Relaxed structures: YSc2AlN4

Films of YSc2AlN4 with (11-20) faces were cut to different thicknesses. Each has the bulk's composition, and bare surfaces. The in-plane lattice was held at the bulk's, and all atoms relaxed.

The (11-20) surface of YSc2AlN4 (R3m), 4.7 Å film, relaxed in LDA (Quantum ESPRESSO):
24
Lattice="10.3625 -0.0004 0 -0.9565 5.3691 0 0 0 16.1515" pbc="T T F"
Y -0.573 3.46 6.12
N 8.152 4.743 6.208
Sc 5.206 0.002 6.564
Sc 2.343 1.656 6.625
N 6.142 1.885 6.612
N 3.355 3.535 6.585
N 0.537 5.185 6.62
Al 7.019 3.503 6.787
Y 10.082 0.492 8.076
N 3.828 0.819 8.076
Al 7.165 1.213 8.076
N 1.036 2.352 8.076
N 8.464 2.558 8.076
Sc 4.651 2.759 8.076
Sc 1.849 4.314 8.076
N 5.778 4.666 8.076
Al 7.019 3.503 9.364
Sc 2.343 1.656 9.526
N 6.142 1.885 9.54
N 0.537 5.185 9.531
Sc 5.206 0.002 9.587
N 3.355 3.535 9.566
N 8.152 4.743 9.943
Y -0.573 3.46 10.031

The (11-20) surface of YSc2AlN4 (R3m), 6.3 Å film, relaxed in LDA (Quantum ESPRESSO):
32
Lattice="10.3625 -0.0004 0 -0.9565 5.3691 0 0 0 17.7272" pbc="T T F"
Y -0.458 2.768 6.26
N 8.687 0.301 6.501
Sc 2.439 1.381 6.621
N 6.169 2.208 6.61
N 0.547 4.773 6.554
Sc 4.258 5.347 6.593
N 3.343 3.421 6.656
Al 6.981 3.958 6.955
Al 7.497 1.306 7.506
N 8.459 3.096 7.821
N 0.959 2.062 7.853
Sc 1.915 4.058 7.947
N 3.815 0.715 7.956
Sc 4.762 2.736 8.02
N 5.603 4.833 7.976
Y 9.317 5.357 7.999
Sc 5.24 0.051 9.707
Y 9.795 2.672 9.728
Sc 2.393 1.374 9.781
N 6.081 2.148 9.751
N 3.336 3.399 9.771
N 8.937 0.412 9.906
N 0.48 4.746 9.874
Al 7.019 3.99 10.221
Al 7.459 1.274 10.772
N 3.821 0.737 11.071
Sc 4.736 2.662 11.134
Sc 1.961 4.065 11.106
N 5.69 4.892 11.117
N 1.026 2.089 11.173
N 8.208 2.986 11.226
Y 0.02 0.083 11.468

The (11-20) surface of YSc2AlN4 (R3m), 7.9 Å film, relaxed in LDA (Quantum ESPRESSO):
40
Lattice="10.3625 -0.0004 0 -0.9565 5.3691 0 0 0 19.3029" pbc="T T F"
Y -0.469 2.829 6.266
N 0.515 4.774 6.463
Sc 5.571 0.169 6.63
N 8.416 0.259 6.603
Sc 2.482 1.376 6.574
N 3.343 3.273 6.591
N 6.232 2.1 6.744
Al 6.961 3.871 6.957
Y 10.243 0.037 7.918
N 0.973 2.074 7.871
N 8.455 3.176 7.922
Sc 1.96 4.063 7.925
N 3.856 0.697 8.017
Al 7.527 1.362 8.113
Sc 4.686 2.716 8.061
N 5.623 4.662 8.206
Sc 5.188 0.024 9.651
N 8.677 0.581 9.651
Sc 2.397 1.353 9.651
N 6.288 2.11 9.651
Y 9.87 2.741 9.651
N 3.248 3.372 9.651
Al 6.816 4.103 9.651
N 0.459 4.791 9.651
N 5.623 4.662 11.096
Al 7.527 1.362 11.19
Sc 4.686 2.716 11.242
N 3.856 0.697 11.286
Y 10.243 0.037 11.385
N 0.973 2.074 11.432
N 8.455 3.176 11.381
Sc 1.96 4.063 11.378
Al 6.961 3.871 12.346
N 6.232 2.1 12.559
Sc 5.571 0.169 12.673
N 8.416 0.259 12.7
Sc 2.482 1.376 12.729
N 3.343 3.273 12.712
N 0.515 4.774 12.839
Y -0.469 2.829 13.037
